Relaxed structures: RuPt4

Films of RuPt4 with (110) faces were cut to different thicknesses. Each has the bulk's composition, and bare surfaces. Indices refer to the conventional cell of the ordered crystal (I4/mmm). On the cubic axes of the simpler crystal in which Ru and Pt aren't told apart, (110) is of the type {100}. The in-plane lattice was held at the bulk's, and all atoms relaxed.

The (110) surface of RuPt4 (I4/mmm), 3.9 Å film, relaxed in PBE (Quantum ESPRESSO):
10
Lattice="10.122 0.0001 0 -0.7555 3.8371 0 0 0 14.9554" pbc="T T F"
Pt 1.967 0.387 6.536
Pt 5.817 1.145 6.496
Pt 3.55 2.692 6.496
Pt 7.399 3.45 6.536
Ru -0.378 1.919 6.748
Ru 0 0 8.207
Pt 7.777 1.531 8.42
Pt 1.59 2.306 8.42
Pt 3.927 0.773 8.459
Pt 5.439 3.064 8.459

The (110) surface of RuPt4 (I4/mmm), 5.9 Å film, relaxed in PBE (Quantum ESPRESSO):
15
Lattice="10.122 0.0001 0 -0.7555 3.8371 0 0 0 16.9109" pbc="T T F"
Pt 1.864 0.367 6.546
Pt 5.878 1.157 6.528
Pt 3.488 2.68 6.528
Pt 7.502 3.47 6.546
Ru -0.378 1.919 6.655
Ru 0 0 8.455
Pt 3.894 0.767 8.455
Pt 7.852 1.546 8.455
Pt 1.514 2.291 8.455
Pt 5.472 3.07 8.455
Ru -0.378 1.919 10.256
Pt 1.864 0.367 10.365
Pt 5.878 1.157 10.383
Pt 3.488 2.68 10.383
Pt 7.502 3.47 10.365

The (110) surface of RuPt4 (I4/mmm), 7.8 Å film, relaxed in PBE (Quantum ESPRESSO):
20
Lattice="10.122 0.0001 0 -0.7555 3.8371 0 0 0 18.8663" pbc="T T F"
Pt 1.906 0.375 6.531
Pt 5.861 1.154 6.547
Pt 3.506 2.683 6.547
Pt 7.461 3.462 6.531
Ru -0.378 1.919 6.637
Ru 0 0 8.305
Pt 3.864 0.761 8.467
Pt 7.905 1.557 8.475
Pt 1.461 2.281 8.475
Pt 5.502 3.076 8.467
Pt 1.839 0.362 10.392
Pt 5.88 1.158 10.399
Pt 3.486 2.679 10.399
Pt 7.527 3.475 10.392
Ru -0.378 1.919 10.561
Ru 0 0 12.229
Pt 3.884 0.765 12.319
Pt 7.839 1.543 12.335
Pt 1.528 2.294 12.335
Pt 5.483 3.073 12.319
